Ta3NbC2N2 (P3m1)

The starting structure is that of TaN (P6_3mc), with 1/2 of the N replaced by C and 1/4 of the Ta replaced by Nb in one ordered arrangement.

PBE: plane-wave DFT (VASP), gave the structure
PET-OMat-S: machine-learned potential, relaxed for itself

Computing times, on virtual CPUs of a shared server
Method | k-points | One run
PBE (VASP) | 13×13×3 | 3.2 min on 1 CPU
PET-OMat-S | n/a | under 1 s on 1 CPU
One run is the wall time to compute the 8-atom cell from scratch, at fixed geometry with those k-points, plus any analysis of its bands, orbitals and charges, which differs between methods.

The density of states is a broadened average over interpolated bands, and can be 20% or more from the value at the Fermi level itself. The formation energy's elemental references include diamond-cubic C. The k-mesh alone can make changes of about 3% in the density of states, so its trend here is hardly resolved.

Property | Method and value
Formation energy (eV/atom) | PBE gives −0.368, PET-OMat-S gives −0.397
Volume per atom (Å³) | PBE gives 13.66, PET-OMat-S gives 13.79
Bulk modulus (GPa) | PET-OMat-S gives 222
Density of states at E_F (states/eV per atom) | PBE gives 0.59

It has no band gap in PBE.

At 0 K, PET-OMat-S finds it unstable, with imaginary vibration in a supercell of 32 atoms (down to 35i cm⁻¹).

data_Ta3NbC2N2
_symmetry_space_group_name_H-M 'P3m1'
_symmetry_Int_Tables_number 156
_cell_length_a 3.268
_cell_length_b 3.268
_cell_length_c 11.815
_cell_angle_alpha 90
_cell_angle_beta 90
_cell_angle_gamma 120
loop_
_atom_site_label
_atom_site_fract_x
_atom_site_fract_y
_atom_site_fract_z
C1 0 0 0.1827
C2 0 0 0.6836
N1 0.3333 0.6667 0.4334
N2 0.3333 0.6667 0.9315
Nb1 0.3333 0.6667 0.2596
Ta1 0 0 0.0108
Ta2 0 0 0.5096
Ta3 0.3333 0.6667 0.7587